Computed properties of YTiCl6 (Fm-3m)

This crystal was derived from YTiF6 (Fm-3m) by replacing F by Cl.

How was it computed?
The geometry is from r2SCAN (VASP, 520 eV cutoff) under symmetry constraints. Values from PBEsol (VASP) and the machine-learned potential SevenNet-l3i5 follow a separate relaxation.

Computing times, on virtual CPUs of a shared Intel Xeon server
Method | k-points | One run
r2SCAN (VASP) | 7×7×7 | not given
PBEsol (VASP) | 7×7×7 | not given
SCAN+rVV10 (VASP) | 7×7×7 | not given
revTPSS (VASP) | 7×7×7 | not given
SevenNet-l3i5 | n/a | under 1 s on 1 CPU
PBEsol+DMFT (w2dynamics) | 6×6×6 | 8.5 min on 8 CPUs
One run is the wall time to compute the 8-atom cell from scratch, at fixed geometry with those k-points, plus any analysis of its bands, orbitals and charges, which differs between methods. DMFT's k-points and times are for primitive cells, which can have fewer atoms, and one run covers its bands and all the iterations of its loop.

A machine-learned potential finds that this structure, once disturbed, distorts and gains at least 45 meV per atom. r2SCAN often misses the gap of magnetic compounds like this one. The density of states is a broadened average over interpolated bands, and can be 20% or more from the value at the Fermi level itself. The spins were started parallel, and another order may lie lower.

Where are the atoms?
The crystal is cubic (Fm-3m). Its primitive cell in extended XYZ format, in Å:
8
Lattice="0 5.0341 5.0341 5.0341 0 5.0341 5.0341 5.0341 0" pbc="T T T"
Cl 2.623 5.034 5.034
Cl 7.445 5.034 5.034
Cl 5.034 2.623 5.034
Cl 5.034 7.445 5.034
Cl 5.034 5.034 2.623
Cl 5.034 5.034 7.445
Ti 5.034 5.034 5.034
Y 0 0 0

What does the calculation predict?
Property | r2SCAN | PBEsol | SevenNet-l3i5
Formation energy (eV/atom) | −2.116 | −1.877 | −1.901
Spin moment per atom (μB) | 0.13 | 0.13 | n/a
Volume per atom (Å³) | 31.89 | 30.92 | 32.49
Bulk modulus (GPa) | n/a | n/a | 39
Density of states at E_F (states/eV per atom) | 0.75 | 0.64 | n/a

It has no band gap in r2SCAN, and the states at the Fermi level are mainly Ti d. The hybrid HSE06 in the program VASP has no result, as it failed a test of convergence. Dynamical mean-field theory (PBEsol+DMFT in w2dynamics; U = 4.6 eV and J = 0.57 eV on Ti d; a static U of 4 eV on Cl p) describes the paramagnet at 600 K. Such results depend on U and J, and a gap is typically 0.6 eV off. The paramagnet is an insulator, whose states are 85% Ti d just below the gap and 88% just above. It has a gap of about 0.8 eV and unscreened d moments of up to 1.0 μB.

What is known of its stability?
At 0 K, SevenNet-l3i5 finds it unstable, with imaginary vibration at the zone centre (down to 30i cm⁻¹).